AlSnSeS (Ima2)

AlSnSeS was derived from AlSnS2 (I4/mcm) by replacing 50% of the S by Se in an ordered pattern.

Our DFT code relaxed the cell in r2SCAN, with our DFT code's soft PAW datasets, plane waves to 500 eV, Gaussian smearing of 0.1 eV. A copy was also relaxed with PBEsol (our DFT code), the machine-learned potential MACE-MPA-0 and TM (VASP).

Computing times, on virtual CPUs of a shared AMD EPYC server
Method | k-points | One run
r2SCAN (our DFT code) | 7×7×7 | 2.2 min on 1 CPU
r2SCAN (GPAW) | 7×7×7 | not given
PBEsol (our DFT code) | 7×7×7 | 69 s on 1 CPU
revTPSS (VASP) | 7×7×7 | not given
TM (VASP) | 7×7×7 | not given
HSE06 (our DFT code) | 6×6×6 | 94 s on 6 CPUs
MACE-MPA-0 | n/a | under 1 s on 1 CPU
One run is the wall time to compute the 8-atom cell from scratch, at fixed geometry with those k-points, plus any analysis of its bands, orbitals and charges, which differs between methods.

The formation energy's elemental references include the S8 molecule. TM is Tao and Mo's meta-GGA, which comes from an expansion of the density matrix. The density of states is a broadened average over interpolated bands, and can be 20% or more from the value at the Fermi level itself.

Orthorhombic, Ima2 (No. 46), with a = 6.149 Å, b = 8.117 Å, c = 8.064 Å
Al 4a (0, 0, 0.745)
S 4b (1/4, 0.357, 0.096)
Se 4b (1/4, 0.665, 0.407)
Sn 4b (1/4, 0.005, 0.252)

Property | Method and value
Formation energy (eV/atom) | r2SCAN gives −0.746, PBEsol gives −0.661, MACE-MPA-0 gives −0.694, TM gives −0.676
Volume per atom (Å³) | r2SCAN gives 25.16, PBEsol gives 24.17, MACE-MPA-0 gives 25.17, TM gives 24.07
Bulk modulus (GPa) | PBEsol gives 40, MACE-MPA-0 gives 35
Density of states within 0.4 eV of E_F (states/eV per atom) | r2SCAN gives 0.29, PBEsol gives 0.29, TM gives 0.30

It has no band gap in r2SCAN, and the states at the Fermi level are mainly Sn p. It has none in HSE06 either.

At 0 K, r2SCAN finds no imaginary vibration at the zone centre.